Computed properties of NaPdSi2 (Cmcm)

This crystal was built from LiNiSi2 (Cmcm; itself made from LaNiSi2 by substitution) by replacing Ni by Pd, then replacing Li by Na.

We optimised the atoms and lattice with plane-wave PBE in VASP, keeping the symmetry. For comparison we relaxed it with the machine-learned potential PET-OMat-S.

Computing times, on virtual CPUs of a shared server
Method | k-points | One run
PBE (VASP) | 10×10×10 | 2.4 min on 6 CPUs
r2SCAN (VASP) | 10×10×10 | 4 min on 8 CPUs
PET-OMat-S | n/a | under 1 s on 1 CPU
One run is the wall time to compute the 8-atom cell from scratch, at fixed geometry with those k-points, plus any analysis of its bands, orbitals and charges, which differs between methods.

The density of states is a broadened average over interpolated bands, and can be 20% or more from the value at the Fermi level itself.

Property | PBE | PET-OMat-S
Formation energy (eV/atom) | −0.223 | −0.232
Volume per atom (Å³) | 18.48 | 18.47
Bulk modulus (GPa) | n/a | 64
Density of states at E_F (states/eV per atom) | 0.46 | n/a

It has no band gap in PBE, and the states at the Fermi level are mainly Pd d and Si p.

At 0 K, PET-OMat-S finds no imaginary vibration in a supercell of 32 atoms.

The crystal is orthorhombic (Cmcm). Its primitive cell in POSCAR format:
NaPdSi2
1.0
0 0 -3.8159
-4.2598 0 0
-2.1299 9.0926 0
Na Si Pd
2 4 2
Direct
0.75 0.9005 0.199
0.25 0.0995 0.801
0.75 0.5369 0.9262
0.25 0.4631 0.0738
0.75 0.2443 0.5114
0.25 0.7557 0.4886
0.75 0.672 0.656
0.25 0.328 0.344